Relaxed structures: GaTe

In a sheet of GaTe, a fraction x of the Te atoms was replaced by Se. Every composition used one cell of 8 atoms with 4 of these sites, and the atoms and the in-plane lattice relaxed.

A sheet of Ga4Te3Se, relaxed in PBEsol (VASP):
8
Lattice="-5.9539 3.4375 0 -1.9924 -3.4509 0 0 0 17.9188" pbc="T T F"
Te -5.957 1.139 6.445
Te -1.989 1.148 6.493
Ga -1.976 -1.16 7.78
Ga -3.99 2.304 7.771
Ga -1.934 -1.184 10.203
Ga -4.018 2.32 10.202
Se -5.956 1.138 11.293
Te -1.98 1.143 11.489

A sheet of Ga4TeSe3, relaxed in PBEsol (VASP):
8
Lattice="-5.7191 3.3019 0 -1.9143 -3.3156 0 0 0 17.7799" pbc="T T F"
Te -1.901 1.097 6.327
Se -5.724 1.094 6.565
Ga -1.877 -1.127 7.708
Ga -3.845 2.22 7.703
Ga -1.909 -1.108 10.135
Ga -3.82 2.205 10.134
Se -5.722 1.093 11.281
Se -1.909 1.102 11.268
